Computed properties of Pb2CdZnO2S2 (P3m1)

Pb2CdZnO2S2 was derived from Ba2CdZnO2S2 (P3m1) by replacing Ba by Pb.

Method
Our DFT code relaxed the cell in r2SCAN+rVV10, with our DFT code's soft PAW datasets, plane waves to 500 eV, Gaussian smearing of 0.02 eV. That geometry also served for the hybrid HSE06 (VASP). A copy was also relaxed with rVV10 (our DFT code) and LDA+U (VASP; U = 7.5 eV on Zn d).

Computing times, on virtual CPUs of a shared Intel Xeon server
Method | k-points | One run
r2SCAN+rVV10 (our DFT code) | 8×8×2 | 59 s on 1 CPU
rVV10 (our DFT code) | 8×8×2 | 42 s on 1 CPU
LDA+U (VASP) | 8×8×2 | not given
GLLB-SC (GPAW) | 8×8×2 | not given
TASK (VASP) | 8×8×2 | not given
HSEsol (VASP) | 4×4×1 | not given
HSE06 (VASP) | 4×4×1 | not given
One run is the wall time to compute the 8-atom cell from scratch, at fixed geometry with those k-points, plus any analysis of its bands, orbitals and charges, which differs between methods.

Spin-orbit coupling is left out of the properties listed below, though the crystal holds Pb. The formation energy's elemental references include the S8 molecule.

Properties
Band gap (eV): r2SCAN+rVV10 gives 2.28, HSE06 gives 2.87, rVV10 gives 1.76, LDA+U gives 1.87
Formation energy (eV/atom): r2SCAN+rVV10 gives −1.049, rVV10 gives −1.011
Volume per atom (Å³): r2SCAN+rVV10 gives 20.23, rVV10 gives 21.21, LDA+U gives 19.18
Bulk modulus (GPa): r2SCAN+rVV10 gives 71, rVV10 gives 64
Harmonic-mean electron mass (m_e): rVV10 gives 0.352
Harmonic-mean hole mass (m_e): rVV10 gives 0.60
Shear modulus (GPa): r2SCAN+rVV10 gives 24, rVV10 gives 23
Highest TO phonon at Γ (cm⁻¹): rVV10 gives 510

Stability
At 0 K, rVV10 finds no imaginary vibration at the zone centre.

Structure
The crystal is trigonal (P3m1). Its primitive cell in extended XYZ format, in Å:
8
Lattice="3.8673 0 0 -1.9336 3.3492 0 0 0 12.4949" pbc="T T T"
O 1.934 1.116 0.859
O 1.934 1.116 6.853
S 0 0 3.589
S 0 2.233 10.154
Zn 1.934 1.116 2.781
Cd 1.934 1.116 9.016
Pb 0 0 12.453
Pb 0 2.233 5.949

Zn has 1 O at 1.92 and 3 S at 2.37 Å; Cd has 1 O at 2.16 and 3 S at 2.51 Å; Pb has 3 O at 2.41 Å.